Relaxed structures: TaMoCo3Al3

In TaMoCo3Al3, every Mo atom was replaced by Ti or W. Each began in the structure of TaMoCo3Al3, and the atoms and the lattice relaxed within its symmetry.

TaMoCo3Al3 (Pmm2), spin-polarized, relaxed in PBEsol (VASP):
{"group": "Pmm2", "cell": {"a": 2.799, "b": 4.304, "c": 8.783}, "sites": [["Al", "1b", 0, 0.5, 0.2043], ["Al", "1c", 0.5, 0, 0.2863], ["Al", "1c", 0.5, 0, 0.7532], ["Co", "1a", 0, 0, 0.5258], ["Co", "1b", 0, 0.5, 0.7417], ["Co", "1d", 0.5, 0.5, 0.9673], ["Mo", "1a", 0, 0, 0.0163], ["Ta", "1d", 0.5, 0.5, 0.5051]]}

TaMoCo3Al3 (Pmm2), spin-polarized, relaxed in rVV10 (our DFT code):
{"group": "Pmm2", "cell": {"a": 2.883, "b": 4.371, "c": 8.788}, "sites": [["Al", "1b", 0, 0.5, 0.2097], ["Al", "1c", 0.5, 0, 0.2811], ["Al", "1c", 0.5, 0, 0.7503], ["Co", "1a", 0, 0, 0.5219], ["Co", "1b", 0, 0.5, 0.7453], ["Co", "1d", 0.5, 0.5, 0.975], ["Mo", "1a", 0, 0, 0.0116], ["Ta", "1d", 0.5, 0.5, 0.5051]]}

TaTiCo3Al3 (Pmm2), relaxed in PBEsol (VASP):
{"group": "Pmm2", "cell": {"a": 2.865, "b": 4.168, "c": 8.962}, "sites": [["Al", "1b", 0, 0.5, 0.2036], ["Al", "1c", 0.5, 0, 0.295], ["Al", "1c", 0.5, 0, 0.7511], ["Co", "1a", 0, 0, 0.5305], ["Co", "1b", 0, 0.5, 0.7366], ["Co", "1d", 0.5, 0.5, 0.9683], ["Ta", "1d", 0.5, 0.5, 0.5103], ["Ti", "1a", 0, 0, 0.0047]]}

TaTiCo3Al3 (Pmm2), relaxed in rVV10 (our DFT code) (doubtful: the cells may be in different spin or electronic states, so their differences needn't come from the stated change):
{"group": "Pmm2", "cell": {"a": 2.909, "b": 4.233, "c": 9.02}, "sites": [["Al", "1b", 0, 0.5, 0.2073], ["Al", "1c", 0.5, 0, 0.2909], ["Al", "1c", 0.5, 0, 0.751], ["Co", "1a", 0, 0, 0.5289], ["Co", "1b", 0, 0.5, 0.7379], ["Co", "1d", 0.5, 0.5, 0.9711], ["Ta", "1d", 0.5, 0.5, 0.5072], ["Ti", "1a", 0, 0, 0.0057]]}

TaTiCo3Al3 (Pmm2), relaxed in r2SCAN (our DFT code) (doubtful: the cells may be in different spin or electronic states, so their differences needn't come from the stated change):
{"group": "Pmm2", "cell": {"a": 2.863, "b": 4.187, "c": 8.998}, "sites": [["Al", "1b", 0, 0.5, 0.2043], ["Al", "1c", 0.5, 0, 0.2945], ["Al", "1c", 0.5, 0, 0.7509], ["Co", "1a", 0, 0, 0.5306], ["Co", "1b", 0, 0.5, 0.736], ["Co", "1d", 0.5, 0.5, 0.9691], ["Ta", "1d", 0.5, 0.5, 0.5094], ["Ti", "1a", 0, 0, 0.0052]]}

TaWCo3Al3 (Pmm2), spin-polarized, relaxed in rVV10 (our DFT code) (doubtful):
{"group": "Pmm2", "cell": {"a": 2.855, "b": 4.382, "c": 8.839}, "sites": [["Al", "1b", 0, 0.5, 0.2096], ["Al", "1c", 0.5, 0, 0.2826], ["Al", "1c", 0.5, 0, 0.7491], ["Co", "1a", 0, 0, 0.5223], ["Co", "1b", 0, 0.5, 0.7455], ["Co", "1d", 0.5, 0.5, 0.9748], ["Ta", "1d", 0.5, 0.5, 0.5038], ["W", "1a", 0, 0, 0.0122]]}

TaWCo3Al3 (Pmm2), spin-polarized, relaxed in r2SCAN (our DFT code) (doubtful):
{"group": "Pmm2", "cell": {"a": 2.884, "b": 4.362, "c": 8.658}, "sites": [["Al", "1b", 0, 0.5, 0.2185], ["Al", "1c", 0.5, 0, 0.2758], ["Al", "1c", 0.5, 0, 0.7436], ["Co", "1a", 0, 0, 0.5122], ["Co", "1b", 0, 0.5, 0.7551], ["Co", "1d", 0.5, 0.5, 0.9822], ["Ta", "1d", 0.5, 0.5, 0.5048], ["W", "1a", 0, 0, 0.0078]]}
